Relaxed structures: Ni5CuGe2

In Ni5CuGe2, one Ge atom in 8 was replaced by Al, Si or Bi. All runs used one cell of 32 atoms, in which the atoms and the lattice relaxed.

Ni5CuGe2 (Pbam), relaxed in HSE06:
{"group": "Pbam", "cell": {"a": 4.998, "b": 9.98, "c": 3.599}, "sites": [["Cu", "2c", 0, 0.5, 0], ["Ge", "4h", 0.2217, 0.1331, 0.5], ["Ni", "2a", 0, 0, 0], ["Ni", "4g", 0.0256, 0.7477, 0], ["Ni", "4h", 0.2342, 0.3796, 0.5]]}

Al substituting for Ge in Ni5CuGe2 (Pbam), 1 in 8, relaxed in r2SCAN:
32
Lattice="-4.9964 0 3.5855 4.9964 0 3.5855 -0.0001 9.983 0" pbc="T T T"
Ni 1.308 1.23 1.793
Ge -1.14 1.284 1.793
Ge 1.351 3.689 1.793
Ni -1.18 3.774 1.793
Ni 1.187 6.206 1.793
Ge -1.334 6.315 1.793
Al 1.158 8.688 1.793
Ni -1.309 8.775 1.793
Ni -0.007 0.003 3.589
Ni 4.989 0.003 3.582
Ni -4.901 2.512 3.58
Ni -2.4 2.479 3.58
Ni 0.095 2.512 3.591
Ni 2.597 2.479 3.591
Ni -2.496 4.988 3.582
Cu -0.002 4.994 3.59
Ni 2.5 4.988 3.589
Ni -2.592 7.493 3.58
Ni -0.087 7.481 3.583
Ni 2.404 7.493 3.591
Ni 4.909 7.481 3.588
Cu -2.516 9.97 3.602
Cu 2.48 9.97 3.569
Ni 1.314 1.212 5.378
Ge -1.154 1.3 5.378
Ge 1.353 3.685 5.378
Ni -1.194 3.777 5.378
Ni 1.19 6.199 5.378
Ge -1.363 6.317 5.378
Ge 1.149 8.674 5.378
Ni -1.31 8.766 5.378
Cu -0.002 4.994 7.167

Al substituting for Ge in Ni5CuGe2 (Pbam), 1 in 8, relaxed in PBEsol:
32
Lattice="-4.9856 0.0003 3.5762 4.9856 -0.0003 3.5762 -0.0006 9.9606 0" pbc="T T T"
Ni 1.304 1.229 1.788
Ge -1.141 1.282 1.788
Ge 1.346 3.682 1.788
Ni -1.178 3.765 1.788
Ni 1.185 6.191 1.788
Ge -1.33 6.299 1.788
Al 1.157 8.67 1.788
Ni -1.307 8.756 1.788
Ni -0.008 0.004 3.581
Ni 4.978 0.004 3.572
Ni -4.893 2.507 3.57
Ni -2.397 2.474 3.571
Ni 0.093 2.506 3.582
Ni 2.589 2.474 3.582
Ni -2.491 4.977 3.572
Cu -0.002 4.982 3.58
Ni 2.494 4.977 3.58
Ni -2.585 7.475 3.57
Ni -0.086 7.463 3.574
Ni 2.401 7.475 3.582
Ni 4.9 7.463 3.578
Cu -2.511 9.948 3.593
Cu 2.475 9.948 3.56
Ni 1.311 1.21 5.364
Ge -1.154 1.295 5.364
Ge 1.347 3.678 5.364
Ni -1.192 3.768 5.364
Ni 1.187 6.185 5.364
Ge -1.356 6.3 5.364
Ni -1.306 8.745 5.364
Ge 1.148 8.656 5.364
Cu -0.002 4.982 7.148

Al substituting for Ge in Ni5CuGe2 (Pbam), 1 in 8, relaxed in HSE06:
32
Lattice="-4.9915 0.0004 3.5995 4.9915 -0.0004 3.5995 -0.0008 9.9741 0" pbc="T T T"
Ni 1.328 1.221 1.8
Ge -1.096 1.301 1.8
Ge 1.391 3.664 1.8
Ni -1.159 3.78 1.8
Ni 1.163 6.189 1.8
Ge -1.369 6.331 1.8
Al 1.12 8.661 1.8
Ni -1.33 8.778 1.8
Ni -0.01 0.006 3.605
Ni 4.982 0.006 3.594
Ni -4.862 2.52 3.594
Ni -2.363 2.467 3.593
Ni 0.129 2.52 3.605
Ni 2.628 2.466 3.606
Ni -2.497 4.982 3.597
Cu -0.004 4.991 3.605
Ni 2.495 4.981 3.602
Ni -2.623 7.492 3.592
Ni -0.12 7.467 3.598
Ni 2.369 7.491 3.607
Ni 4.871 7.466 3.601
Cu -2.516 9.96 3.615
Cu 2.476 9.96 3.584
Ni 1.329 1.201 5.399
Ge -1.112 1.324 5.399
Ge 1.392 3.659 5.399
Ni -1.175 3.783 5.399
Ni 1.173 6.181 5.399
Ge -1.405 6.336 5.399
Ge 1.106 8.642 5.399
Ni -1.328 8.77 5.399
Cu -0.004 4.991 7.193

Si substituting for Ge in Ni5CuGe2 (Pbam), 1 in 8, relaxed in r2SCAN:
32
Lattice="-4.9898 -0.0023 3.5775 4.9898 0.0023 3.5775 0.0046 9.9674 0" pbc="T T T"
Cu 0.004 4.988 0.007
Ni 0.024 9.945 0.022
Ni 1.311 1.17 1.789
Ge -1.15 1.298 1.789
Ge 1.348 3.676 1.789
Ni -1.192 3.77 1.789
Ni 1.189 6.236 1.789
Ge -1.353 6.293 1.789
Si 1.146 8.658 1.789
Ni -1.272 8.751 1.789
Ni -4.897 2.494 3.583
Ni -2.405 2.475 3.582
Ni 0.092 2.497 3.572
Ni 2.585 2.477 3.573
Ni -2.494 4.99 3.583
Cu 0.004 4.988 3.571
Ni 2.496 4.993 3.572
Ni -2.599 7.509 3.6
Ni -0.082 7.476 3.558
Ni 2.391 7.511 3.555
Ni 4.908 7.478 3.596
Ni 0.024 9.945 3.555
Cu -2.49 9.956 3.583
Cu 2.5 9.958 3.572
Ni 1.305 1.206 5.366
Ge -1.142 1.298 5.366
Ge 1.347 3.68 5.366
Ni -1.182 3.773 5.366
Ni 1.189 6.205 5.366
Ge -1.34 6.295 5.366
Ge 1.148 8.664 5.366
Ni -1.327 8.76 5.366

Si substituting for Ge in Ni5CuGe2 (Pbam), 1 in 8, relaxed in PBEsol:
32
Lattice="-4.9789 -0.0022 3.5687 4.9789 0.0022 3.5687 0.0044 9.9446 0" pbc="T T T"
Cu 0.003 4.976 0.006
Ni 0.022 9.924 0.021
Ni 1.308 1.171 1.784
Ge -1.15 1.294 1.784
Ge 1.343 3.669 1.784
Ni -1.189 3.762 1.784
Ni 1.187 6.22 1.784
Ge -1.347 6.277 1.784
Si 1.145 8.639 1.784
Ni -1.272 8.731 1.784
Ni 2.389 7.492 3.548
Ni 0.022 9.924 3.548
Ni -4.889 2.489 3.574
Ni -2.401 2.47 3.573
Ni 0.09 2.492 3.564
Ni 2.578 2.472 3.564
Ni -2.489 4.978 3.573
Cu 0.003 4.976 3.562
Ni 2.49 4.981 3.564
Ni -2.59 7.49 3.59
Ni -0.08 7.458 3.551
Ni 4.898 7.461 3.587
Cu -2.485 9.934 3.574
Cu 2.494 9.936 3.564
Ni 1.302 1.204 5.353
Ge -1.142 1.294 5.353
Ge 1.341 3.673 5.353
Ni -1.18 3.764 5.353
Ni 1.186 6.19 5.353
Ge -1.335 6.278 5.353
Ge 1.148 8.645 5.353
Ni -1.323 8.739 5.353

Si substituting for Ge in Ni5CuGe2 (Pbam), 1 in 8, relaxed in HSE06:
32
Lattice="-4.9862 -0.0044 3.5916 4.9862 0.0044 3.5916 0.0088 9.9548 0" pbc="T T T"
Cu 0.007 4.979 0.008
Ni 0.036 9.927 0.024
Ni 1.337 1.154 1.796
Ge -1.102 1.317 1.796
Ge 1.39 3.646 1.796
Ni -1.171 3.776 1.796
Ni 1.168 6.22 1.796
Ge -1.393 6.305 1.796
Si 1.099 8.618 1.796
Ni -1.282 8.746 1.796
Ni -4.859 2.496 3.598
Ni -2.368 2.466 3.595
Ni 0.127 2.5 3.585
Ni 2.618 2.47 3.588
Ni -2.49 4.987 3.598
Cu 0.007 4.979 3.584
Ni 2.496 4.991 3.585
Ni -2.635 7.514 3.616
Ni -0.121 7.452 3.576
Ni 2.351 7.518 3.567
Ni 4.865 7.456 3.607
Cu -2.474 9.949 3.587
Ni 0.036 9.927 3.567
Cu 2.512 9.953 3.596
Ni 1.322 1.197 5.387
Ge -1.101 1.317 5.387
Ge 1.387 3.655 5.387
Ni -1.159 3.78 5.387
Ni 1.169 6.186 5.387
Ge -1.381 6.309 5.387
Ge 1.106 8.631 5.387
Ni -1.342 8.764 5.387

Bi substituting for Ge in Ni5CuGe2 (Pbam), 1 in 8, relaxed in r2SCAN:
32
Lattice="-5.0485 0.0051 3.6151 5.0485 -0.0051 3.6151 -0.0103 10.115 0" pbc="T T T"
Ni 1.322 1.338 1.808
Ge -1.144 1.358 1.808
Ge 1.367 3.737 1.808
Ni -1.19 3.837 1.808
Ni 1.188 6.166 1.808
Ge -1.343 6.349 1.808
Bi 1.149 8.796 1.808
Ni -1.431 8.896 1.808
Ni -2.589 7.534 3.545
Ni 4.924 7.503 3.539
Cu -2.508 0.062 3.575
Ni -2.423 2.536 3.601
Ni 2.626 2.531 3.629
Ni -4.954 2.574 3.606
Ni 0.095 2.568 3.624
Ni -2.523 5.036 3.606
Cu -0.008 5.035 3.637
Ni 2.525 5.031 3.624
Ni -0.041 0.073 3.686
Cu 2.541 0.057 3.655
Ni -0.125 7.508 3.691
Ni 2.459 7.529 3.685
Ni 1.32 1.266 5.423
Ge -1.18 1.368 5.423
Ge 1.369 3.732 5.423
Ni -1.219 3.825 5.423
Ni 1.21 6.24 5.423
Ge -1.401 6.35 5.423
Ge 1.154 8.783 5.423
Ni -1.264 8.886 5.423
Ni -0.041 0.073 7.159
Cu -0.008 5.035 7.208

Bi substituting for Ge in Ni5CuGe2 (Pbam), 1 in 8, relaxed in PBEsol:
32
Lattice="-5.0358 0.0047 3.6049 5.0358 -0.0047 3.6049 -0.0094 10.0851 0" pbc="T T T"
Ni 1.32 1.331 1.802
Ge -1.144 1.35 1.802
Ge 1.361 3.727 1.802
Ni -1.187 3.824 1.802
Ni 1.186 6.151 1.802
Ge -1.336 6.33 1.802
Bi 1.149 8.771 1.802
Ni -1.423 8.869 1.802
Ni -2.582 7.513 3.537
Ni 4.914 7.484 3.531
Cu -2.502 0.059 3.566
Cu 2.534 0.055 3.644
Ni -2.418 2.528 3.591
Ni 2.617 2.523 3.619
Ni -4.943 2.564 3.596
Ni 0.092 2.559 3.614
Ni -2.516 5.022 3.596
Cu -0.008 5.021 3.626
Ni 2.519 5.017 3.614
Ni -0.04 0.07 3.674
Ni -0.122 7.489 3.679
Ni 2.454 7.509 3.673
Ni 1.317 1.261 5.407
Ge -1.179 1.362 5.407
Ge 1.363 3.722 5.407
Ni -1.215 3.814 5.407
Ni 1.206 6.224 5.407
Ge -1.394 6.332 5.407
Ge 1.154 8.76 5.407
Ni -1.262 8.859 5.407
Ni -0.04 0.07 7.141
Cu -0.008 5.021 7.189

Bi substituting for Ge in Ni5CuGe2 (Pbam), 1 in 8, relaxed in HSE06:
32
Lattice="-5.0385 0.0069 3.6282 5.0385 -0.0069 3.6282 -0.0138 10.1088 0" pbc="T T T"
Ni 1.336 1.325 1.814
Ge -1.105 1.386 1.814
Ge 1.408 3.716 1.814
Ni -1.16 3.85 1.814
Ni 1.162 6.148 1.814
Ge -1.391 6.37 1.814
Bi 1.099 8.772 1.814
Ni -1.461 8.907 1.814
Cu -2.516 0.052 3.603
Ni -2.373 2.517 3.614
Ni 2.666 2.51 3.642
Ni -4.898 2.589 3.619
Ni 0.14 2.582 3.638
Ni -2.518 5.031 3.62
Ni 2.52 5.024 3.636
Ni -2.626 7.541 3.561
Ni 4.876 7.489 3.552
Cu 2.522 0.046 3.653
Ni -0.049 0.077 3.694
Cu -0.01 5.035 3.655
Ni -0.163 7.496 3.704
Ni 2.413 7.534 3.695
Ni 1.34 1.248 5.442
Ge -1.125 1.392 5.442
Ge 1.416 3.707 5.442
Ni -1.2 3.83 5.442
Ni 1.19 6.225 5.442
Ge -1.442 6.367 5.442
Ge 1.105 8.754 5.442
Ni -1.291 8.891 5.442
Ni -0.049 0.077 7.191
Cu -0.01 5.035 7.23
